Relaxed structures: V3PtN

In V3PtN, every V atom was replaced by Cr, Mn or Ta. Each began in the structure of V3PtN, and the atoms and the lattice relaxed within its symmetry.

V3PtN (Pm-3m), relaxed in rVV10 (VASP):
{"group": "Pm-3m", "cell": {"a": 3.964}, "sites": [["N", "1b", 0.5, 0.5, 0.5], ["Pt", "1a", 0, 0, 0], ["V", "3c", 0, 0.5, 0.5]]}

V3PtN (Pm-3m), relaxed in revTPSS (VASP):
{"group": "Pm-3m", "cell": {"a": 3.902}, "sites": [["N", "1b", 0.5, 0.5, 0.5], ["Pt", "1a", 0, 0, 0], ["V", "3c", 0, 0.5, 0.5]]}

Cr3PtN (Pm-3m), not the ground state, relaxed in rVV10 (VASP) (doubtful):
{"group": "Pm-3m", "cell": {"a": 3.866}, "sites": [["Cr", "3c", 0, 0.5, 0.5], ["N", "1b", 0.5, 0.5, 0.5], ["Pt", "1a", 0, 0, 0]]}

Mn3PtN (Pm-3m), spin-polarized, not the ground state, relaxed in r2SCAN (our DFT code):
{"group": "Pm-3m", "cell": {"a": 3.976}, "sites": [["Mn", "3c", 0, 0.5, 0.5], ["N", "1b", 0.5, 0.5, 0.5], ["Pt", "1a", 0, 0, 0]]}

Mn3PtN (Pm-3m), spin-polarized, not the ground state, relaxed in PBEsol (our DFT code):
{"group": "Pm-3m", "cell": {"a": 3.82}, "sites": [["Mn", "3c", 0, 0.5, 0.5], ["N", "1b", 0.5, 0.5, 0.5], ["Pt", "1a", 0, 0, 0]]}

Mn3PtN (Pm-3m), spin-polarized, not the ground state, relaxed in rVV10 (VASP):
{"group": "Pm-3m", "cell": {"a": 3.966}, "sites": [["Mn", "3c", 0, 0.5, 0.5], ["N", "1b", 0.5, 0.5, 0.5], ["Pt", "1a", 0, 0, 0]]}

Mn3PtN (Pm-3m), spin-polarized, not the ground state, relaxed in BEEF-vdW (VASP):
{"group": "Pm-3m", "cell": {"a": 3.972}, "sites": [["Mn", "3c", 0, 0.5, 0.5], ["N", "1b", 0.5, 0.5, 0.5], ["Pt", "1a", 0, 0, 0]]}

Mn3PtN (Pm-3m), spin-polarized, not the ground state, relaxed in revTPSS (VASP):
{"group": "Pm-3m", "cell": {"a": 3.9}, "sites": [["Mn", "3c", 0, 0.5, 0.5], ["N", "1b", 0.5, 0.5, 0.5], ["Pt", "1a", 0, 0, 0]]}

Mn3PtN (Pm-3m), spin-polarized, not the ground state, relaxed in HSE06 (our DFT code):
{"group": "Pm-3m", "cell": {"a": 4.04}, "sites": [["Mn", "3c", 0, 0.5, 0.5], ["N", "1b", 0.5, 0.5, 0.5], ["Pt", "1a", 0, 0, 0]]}

Ta3PtN (Pm-3m), unstable to distortion according to a learned potential, relaxed in PBEsol (our DFT code):
{"group": "Pm-3m", "cell": {"a": 4.177}, "sites": [["N", "1b", 0.5, 0.5, 0.5], ["Pt", "1a", 0, 0, 0], ["Ta", "3c", 0, 0.5, 0.5]]}

Ta3PtN (Pm-3m), unstable to distortion according to a learned potential, relaxed in rVV10 (VASP):
{"group": "Pm-3m", "cell": {"a": 4.258}, "sites": [["N", "1b", 0.5, 0.5, 0.5], ["Pt", "1a", 0, 0, 0], ["Ta", "3c", 0, 0.5, 0.5]]}

Ta3PtN (Pm-3m), unstable to distortion according to a learned potential, relaxed in BEEF-vdW (VASP):
{"group": "Pm-3m", "cell": {"a": 4.226}, "sites": [["N", "1b", 0.5, 0.5, 0.5], ["Pt", "1a", 0, 0, 0], ["Ta", "3c", 0, 0.5, 0.5]]}

Ta3PtN (Pm-3m), unstable to distortion according to a learned potential, relaxed in revTPSS (VASP):
{"group": "Pm-3m", "cell": {"a": 4.187}, "sites": [["N", "1b", 0.5, 0.5, 0.5], ["Pt", "1a", 0, 0, 0], ["Ta", "3c", 0, 0.5, 0.5]]}

Ta3PtN (Pm-3m), unstable to distortion according to a learned potential, relaxed in HSE06 (our DFT code):
{"group": "Pm-3m", "cell": {"a": 4.19}, "sites": [["N", "1b", 0.5, 0.5, 0.5], ["Pt", "1a", 0, 0, 0], ["Ta", "3c", 0, 0.5, 0.5]]}

Ta3PtN (Pm-3m), held on the lattice of V3PtN, relaxed in r2SCAN (our DFT code):
{"group": "Pm-3m", "cell": {"a": 3.91}, "sites": [["N", "1b", 0.5, 0.5, 0.5], ["Pt", "1a", 0, 0, 0], ["Ta", "3c", 0, 0.5, 0.5]]}

Ta3PtN (Pm-3m), held on the lattice of V3PtN, relaxed in PBEsol (our DFT code):
{"group": "Pm-3m", "cell": {"a": 3.888}, "sites": [["N", "1b", 0.5, 0.5, 0.5], ["Pt", "1a", 0, 0, 0], ["Ta", "3c", 0, 0.5, 0.5]]}

Ta3PtN (Pm-3m), held on the lattice of V3PtN, relaxed in rVV10 (VASP):
{"group": "Pm-3m", "cell": {"a": 3.964}, "sites": [["N", "1b", 0.5, 0.5, 0.5], ["Pt", "1a", 0, 0, 0], ["Ta", "3c", 0, 0.5, 0.5]]}

Ta3PtN (Pm-3m), held on the lattice of V3PtN, relaxed in BEEF-vdW (VASP):
{"group": "Pm-3m", "cell": {"a": 3.941}, "sites": [["N", "1b", 0.5, 0.5, 0.5], ["Pt", "1a", 0, 0, 0], ["Ta", "3c", 0, 0.5, 0.5]]}

Ta3PtN (Pm-3m), held on the lattice of V3PtN, relaxed in revTPSS (VASP):
{"group": "Pm-3m", "cell": {"a": 3.902}, "sites": [["N", "1b", 0.5, 0.5, 0.5], ["Pt", "1a", 0, 0, 0], ["Ta", "3c", 0, 0.5, 0.5]]}

Ta3PtN (Pm-3m), held on the lattice of V3PtN, relaxed in HSE06 (our DFT code):
{"group": "Pm-3m", "cell": {"a": 3.883}, "sites": [["N", "1b", 0.5, 0.5, 0.5], ["Pt", "1a", 0, 0, 0], ["Ta", "3c", 0, 0.5, 0.5]]}
